GeHf2N4 (I-42d)

GeHf2N4 was built from GeSi2N4 (I-42d; itself made from Si3N4 by substitution) by replacing Si by Hf.

Method
PBE: plane-wave DFT (our DFT code), gave the structure
PBE0@PBE: hybrid DFT (GPAW), at the PBE geometry
PET-MAD-S 1.6: machine-learned potential, relaxed for itself
r2SCAN+rVV10: meta-GGA DFT (VASP), at the PBE geometry

Computing times, on virtual CPUs of a shared Intel Xeon (Granite Rapids) server
Method | k-points | One run
PBE (our DFT code) | 5×5×5 | 1.7 min on 1 CPU
r2SCAN+rVV10 (VASP) | 5×5×5 | not given
PBE0@PBE (GPAW) | 3×3×3 | not given
PET-MAD-S 1.6 | n/a | under 1 s on 1 CPU
One run is the wall time to compute the 14-atom cell from scratch, at fixed geometry with those k-points, plus any analysis of its bands, orbitals and charges, which differs between methods.

A static permittivity above about 25 can be sensitive to the pseudopotential for Hf. Programs then differ by 10 to 40%, and two that agree can share an error.

Structure
Tetragonal, I-42d (No. 122), with a = 7.395 Å, c = 6.666 Å
N 16e (0.224, 0.037, 0.126)
Hf 8d (1/4, 0.202, 0.375)
Ge 4a (0, 0, 0)

Hf has 4 N at 2.08 to 2.19 Å; Ge has 4 N at 1.88 Å.

Properties
Property | Method and value
Band gap (eV) | PBE gives 1.71, PBE0@PBE gives 3.55, r2SCAN+rVV10 gives 2.12
Formation energy (eV/atom) | PBE gives −0.952, PET-MAD-S 1.6 gives −1.263
Volume per atom (Å³) | PBE gives 13.02, PET-MAD-S 1.6 gives 12.56
Mean static permittivity | PBE gives 30.6
Bulk modulus (GPa) | PBE gives 147, PET-MAD-S 1.6 gives 180
Harmonic-mean electron mass (m_e) | PBE gives 0.566, r2SCAN+rVV10 gives 0.572
Harmonic-mean hole mass (m_e) | PBE gives 0.75, r2SCAN+rVV10 gives 0.85
Mean electronic permittivity | PBE gives 7.55

In PBE the gap is direct; the valence edge is mainly N p; the conduction edge is mainly Hf d.

Stability
At 0 K, PBE finds no imaginary vibration at the zone centre.